Relaxed structures: BaAl4

In BaAl4, every Al atom was replaced by Mg, Ge or In. Each began in the structure of BaAl4, and the atoms and the lattice relaxed within its symmetry.

BaAl4 (I4/mmm), relaxed in r2SCAN+D4 (VASP):
{"group": "I4/mmm", "cell": {"a": 4.55, "c": 11.269}, "sites": [["Al", "4d", 0, 0.5, 0.25], ["Al", "4e", 0, 0, 0.3808], ["Ba", "2a", 0, 0, 0]]}

BaGe4 (I4/mmm), relaxed in PBEsol (VASP):
{"group": "I4/mmm", "cell": {"a": 4.714, "c": 10.633}, "sites": [["Ba", "2a", 0, 0, 0], ["Ge", "4d", 0, 0.5, 0.25], ["Ge", "4e", 0, 0, 0.3649]]}

BaGe4 (I4/mmm), relaxed in PBE (CP2K):
{"group": "I4/mmm", "cell": {"a": 4.836, "c": 11.006}, "sites": [["Ba", "2a", 0, 0, 0], ["Ge", "4d", 0, 0.5, 0.25], ["Ge", "4e", 0, 0, 0.3645]]}

BaIn4 (I4/mmm), relaxed in r2SCAN+D4 (VASP):
{"group": "I4/mmm", "cell": {"a": 4.986, "c": 12.033}, "sites": [["Ba", "2a", 0, 0, 0], ["In", "4d", 0, 0.5, 0.25], ["In", "4e", 0, 0, 0.383]]}

BaIn4 (I4/mmm), relaxed in PBE (CP2K):
{"group": "I4/mmm", "cell": {"a": 5.117, "c": 12.185}, "sites": [["Ba", "2a", 0, 0, 0], ["In", "4d", 0, 0.5, 0.25], ["In", "4e", 0, 0, 0.3819]]}

BaMg4 (I4/mmm), held on the lattice of BaAl4, relaxed in PBEsol (VASP):
{"group": "I4/mmm", "cell": {"a": 4.52, "c": 11.225}, "sites": [["Ba", "2a", 0, 0, 0], ["Mg", "4d", 0, 0.5, 0.25], ["Mg", "4e", 0, 0, 0.3842]]}

BaMg4 (I4/mmm), held on the lattice of BaAl4, relaxed in PBE (CP2K):
{"group": "I4/mmm", "cell": {"a": 4.585, "c": 11.341}, "sites": [["Ba", "2a", 0, 0, 0], ["Mg", "4d", 0, 0.5, 0.25], ["Mg", "4e", 0, 0, 0.3834]]}
